Relaxed structures: BiSbTe3

Biaxial strain was applied to a sheet of BiSbTe3 in its plane. Positive strain is tensile. Only the atoms relaxed in the strained cells.

A sheet of BiSbTe3, relaxed in PBEsol (VASP):
10
Lattice="0 4.2876 0 -7.4489 0 0 0 0 20.5003" pbc="T T F"
Te -4.873 0 6.517
Te -1.324 2.144 6.569
Bi -6.2 2.144 8.219
Sb -2.493 0 8.282
Te 0 0 10.25
Te -3.724 2.144 10.25
Sb -4.956 0 12.218
Bi -1.248 2.144 12.282
Te -6.125 2.144 13.931
Te -2.576 0 13.984

A sheet of BiSbTe3, +0.75% biaxial strain in its plane, relaxed in PBEsol (VASP):
10
Lattice="0 4.3169 0 -7.5039 0 0 0 0 20.5003" pbc="T T F"
Te -4.906 0 6.545
Te -1.333 2.158 6.596
Bi -6.246 2.158 8.232
Sb -2.511 0 8.296
Te 0 0 10.25
Te -3.752 2.158 10.25
Sb -4.993 0 12.204
Bi -1.258 2.158 12.268
Te -6.17 2.158 13.904
Te -2.597 0 13.955

A sheet of BiSbTe3, +1.5% biaxial strain in its plane, relaxed in PBEsol (VASP):
10
Lattice="0 4.349 0 -7.5598 0 0 0 0 20.5003" pbc="T T F"
Te -4.943 0 6.575
Te -1.345 2.175 6.625
Bi -6.294 2.175 8.246
Sb -2.53 0 8.311
Te 0 0 10.25
Te -3.78 2.175 10.25
Sb -5.03 0 12.189
Bi -1.266 2.175 12.254
Te -2.617 0 13.925
Te -6.215 2.175 13.876

A sheet of BiSbTe3, +3% biaxial strain in its plane, relaxed in PBEsol (VASP):
10
Lattice="0 4.4133 0 -7.6715 0 0 0 0 20.5003" pbc="T T F"
Te -5.015 0 6.635
Te -1.367 2.207 6.682
Sb -2.568 0 8.34
Bi -6.387 2.207 8.274
Te 0 0 10.25
Te -3.836 2.207 10.25
Sb -5.103 0 12.16
Bi -1.284 2.207 12.226
Te -6.305 2.207 13.818
Te -2.657 0 13.865
